Relaxed structures: Pb6S2SeTe3

One point defect at a time was put into Pb6S2SeTe3: S vacancy; Pb-on-S antisite; Pb vacancy (site 2 of 2). The perfect cell has 36 atoms. Its lattice was held, and the atoms relaxed.

A neutral S vacancy in Pb6S2SeTe3 (C2/m), 36-atom cell, relaxed in r2SCAN:
35
Lattice="-1.2818 -6.6703 -7.2495 -1.2818 6.6703 -7.2495 10.2703 0 -7.2498" pbc="T T T"
Pb 5.166 -0.012 -19.791
S 6.44 2.22 -18.118
Pb 7.688 -4.309 -16.45
Pb 7.67 0.027 -16.472
Pb 7.725 4.327 -16.454
Te 1.285 -2.19 -14.486
Te -2.521 -0.034 -14.485
Te 5.138 -0.016 -14.499
Te 1.268 2.158 -14.536
Pb -1.334 -2.188 -12.576
Pb -1.329 2.261 -12.567
Pb 2.587 -4.309 -12.548
Pb 6.429 -2.213 -12.516
Pb 2.606 0.027 -12.526
Pb 6.423 2.244 -12.511
Pb 2.55 4.327 -12.545
S 3.85 -2.263 -10.874
Se 7.69 -0.053 -10.865
Se 0.003 0.021 -10.874
S 3.836 2.22 -10.88
S 7.707 4.408 -10.875
Se 3.867 6.618 -10.884
Pb 5.134 -4.427 -9.238
Pb 1.339 -2.188 -9.172
Pb 5.11 -0.012 -9.208
Pb 1.334 2.261 -9.182
Pb 5.128 4.457 -9.233
Te -1.28 -2.19 -7.262
Te 2.526 -0.034 -7.264
Te 6.42 -2.221 -7.25
Te -1.263 2.158 -7.213
Te 6.42 2.153 -7.25
Pb 0.156 0.047 -5.046
S 1.284 -2.215 -3.625
Pb 2.413 0.047 -2.203

A neutral S vacancy in Pb6S2SeTe3 (C2/m), 36-atom cell, relaxed in PBEsol:
35
Lattice="-1.2646 -6.5808 -7.1566 -1.2646 6.5808 -7.1566 10.1334 0 -7.1571" pbc="T T T"
Pb 5.126 -0.019 -19.497
S 6.334 2.192 -17.89
Pb 7.556 0.009 -16.282
Te 1.234 -2.115 -14.347
Te 5.069 -0.014 -14.314
Te 1.254 2.133 -14.33
Pb 2.551 -4.308 -12.403
Pb -1.312 -2.228 -12.358
Pb 6.337 -2.212 -12.352
Pb -1.287 2.233 -12.366
Pb 6.304 2.227 -12.367
Pb 2.507 4.314 -12.37
Pb 2.583 0.009 -12.345
S 3.798 -2.216 -10.736
Se 0.003 -0.013 -10.735
Se 7.624 0.007 -10.718
S 3.805 2.192 -10.737
S 0.003 4.38 -10.735
S 7.605 4.365 -10.734
Pb 5.1 -4.353 -9.104
Pb 8.897 -2.267 -9.101
Pb 1.317 -2.228 -9.112
Pb 5.013 -0.019 -9.13
Pb 1.293 2.233 -9.104
Pb 8.852 2.273 -9.068
Pb 5.066 4.369 -9.119
Te 6.334 -2.157 -7.157
Te 2.514 -0.03 -7.175
Te 6.334 2.156 -7.157
Te -1.229 -2.115 -7.123
Te -1.249 2.133 -7.14
Te -1.244 6.551 -7.139
Pb 0.083 0.024 -5.112
Se 5.044 0.007 -3.596
Pb 2.452 0.024 -2.045

A neutral Pb-on-S antisite in Pb6S2SeTe3 (C2/m), 36-atom cell, relaxed in r2SCAN:
36
Lattice="-1.2818 -6.6703 -7.2495 -1.2818 6.6703 -7.2495 10.2703 0 -7.2498" pbc="T T T"
Pb 5.176 0.041 -19.773
S 6.467 2.179 -18.097
Pb 7.642 0.073 -16.501
Te 5.138 -0.036 -14.499
Te 1.305 2.153 -14.518
Te 8.971 2.153 -14.48
Te 5.138 4.445 -14.499
Pb -1.342 -2.115 -12.647
Pb 2.638 -4.358 -12.467
Pb 6.341 -2.23 -12.538
Pb 2.633 0.073 -12.497
Pb -1.296 2.287 -12.494
Pb 6.403 2.314 -12.534
Pb 2.558 4.429 -12.497
Pb 0.003 -4.444 -10.874
Se 7.66 -0.089 -10.883
Se 0.003 -0.019 -10.874
S 3.809 2.179 -10.902
S 0.003 4.326 -10.874
S 7.63 4.439 -10.902
Se 3.897 6.581 -10.866
S 3.927 -2.231 -10.847
Pb 9 -2.242 -9.252
Pb 1.302 2.287 -9.255
Pb 8.919 2.312 -9.282
Pb 5.154 -4.357 -9.215
Pb 5.1 0.041 -9.225
Pb 5.216 4.44 -9.211
Pb 1.347 -2.115 -9.101
Pb 1.319 6.583 -9.114
Te -1.268 -2.256 -7.279
Te 2.581 0.02 -7.185
Te 6.42 2.144 -7.25
Te 2.555 4.414 -7.22
Pb -0.032 -0.087 -5.385
Te -0.012 0.02 -0.065

A neutral Pb-on-S antisite in Pb6S2SeTe3 (C2/m), 36-atom cell, relaxed in PBEsol:
36
Lattice="-1.2646 -6.5808 -7.1566 -1.2646 6.5808 -7.1566 10.1334 0 -7.1571" pbc="T T T"
Pb 5.145 0.025 -19.526
S 6.373 2.188 -17.877
Pb 7.551 0.062 -16.287
Te 5.069 -0.044 -14.314
Te 1.284 2.129 -14.342
Te 8.854 2.129 -14.285
Pb -1.419 -2.06 -12.478
Pb 6.319 -2.222 -12.377
Pb -1.266 2.231 -12.356
Pb 6.268 2.249 -12.379
Pb 2.51 4.342 -12.357
Pb 2.588 0.062 -12.34
Pb 2.692 -4.286 -12.249
S 3.766 2.188 -10.75
S 7.513 4.41 -10.768
Pb 0.003 -4.381 -10.735
S 3.891 -2.171 -10.702
Se 7.532 -0.071 -10.732
Se 0.003 -0.026 -10.735
S 0.003 4.3 -10.735
Se 3.872 6.51 -10.738
Pb 8.711 2.295 -9.222
Pb 5.135 -4.332 -9.092
Pb 8.893 -2.239 -9.113
Pb 4.993 0.025 -9.101
Pb 1.271 2.231 -9.114
Pb 5.084 4.358 -9.093
Pb 1.335 6.425 -9.054
Pb 1.424 -2.06 -8.992
Te -1.233 -2.238 -7.234
Te 6.334 -2.166 -7.157
Te 6.334 2.114 -7.157
Te 2.504 4.343 -7.08
Te 2.524 0.079 -7.039
Pb -0.065 -0.156 -5.26
Te 0.01 0.079 -0.117

A neutral Pb vacancy (site 2 of 2) in Pb6S2SeTe3 (C2/m), 36-atom cell, relaxed in r2SCAN:
35
Lattice="-1.2818 -6.6703 -7.2495 -1.2818 6.6703 -7.2495 10.2703 0 -7.2498" pbc="T T T"
Pb 5.192 0.038 -19.752
S 6.374 -2.216 -18.066
Se 2.546 -0.004 -18.058
S 6.378 2.237 -18.061
Pb 7.69 -0.034 -16.445
Te 1.231 -2.186 -14.452
Te 5.113 -0.004 -14.441
Te 1.271 2.207 -14.445
Te 8.958 2.216 -14.43
Te 8.967 6.63 -14.44
Pb 6.481 -2.244 -12.668
Pb 2.511 -4.43 -12.571
Pb 2.52 0.046 -12.588
Pb 6.407 2.238 -12.555
Pb -1.258 2.276 -12.597
Pb 2.552 4.429 -12.583
Pb -1.232 -2.29 -12.448
S 4.165 -2.218 -10.927
Se -0.112 0.159 -10.899
Se 7.675 -0.019 -10.825
S 3.802 2.239 -10.808
S -0.037 4.453 -10.806
Pb 5.174 -4.281 -9.328
Pb 9.049 -2.295 -9.265
Pb 5.056 -0.107 -9.321
Pb 1.343 2.219 -9.248
Pb 9.075 2.263 -9.195
Pb 5.201 4.385 -9.229
Te -1.15 -2.198 -7.417
Te 6.405 -2.176 -7.183
Te 2.565 0.034 -7.176
Te 6.387 2.184 -7.182
Pb 0.051 -0.037 -5.307
S 1.119 2.01 -3.673
Pb 2.511 0.086 -1.994

A neutral Pb vacancy (site 2 of 2) in Pb6S2SeTe3 (C2/m), 36-atom cell, relaxed in PBEsol:
35
Lattice="-1.2646 -6.5808 -7.1566 -1.2646 6.5808 -7.1566 10.1334 0 -7.1571" pbc="T T T"
Pb 5.116 0.037 -19.472
S 6.323 -2.195 -17.876
Se 2.532 -0.004 -17.852
S 6.331 2.194 -17.859
Pb 7.669 -4.343 -16.2
Pb 7.589 -0.027 -16.221
Te 1.234 -2.144 -14.306
Te 5.052 0.009 -14.297
Te 1.275 2.174 -14.281
Te 8.858 2.18 -14.269
Te 8.866 6.533 -14.276
Pb 6.394 -2.228 -12.506
Pb 2.445 -4.35 -12.362
Pb 2.499 0.032 -12.382
Pb 6.288 2.222 -12.359
Pb -1.278 2.252 -12.404
Pb 2.477 4.361 -12.392
Pb -1.249 -2.265 -12.245
S 4.048 -2.194 -10.824
Se -0.076 0.132 -10.77
Se 7.592 -0.003 -10.704
S 3.778 2.207 -10.708
S 0.004 4.39 -10.689
Pb 5.058 -4.235 -9.175
Pb 4.966 -0.095 -9.186
Pb 8.896 -2.257 -9.124
Pb 1.303 2.191 -9.092
Pb 5.104 4.331 -9.073
Te -1.087 -2.159 -7.329
Te 6.34 -2.138 -7.121
Te 2.545 0.027 -7.109
Te 6.3 2.12 -7.133
Pb 0.042 -0.039 -5.221
S 1.147 2.02 -3.643
Pb 2.474 0.085 -1.949
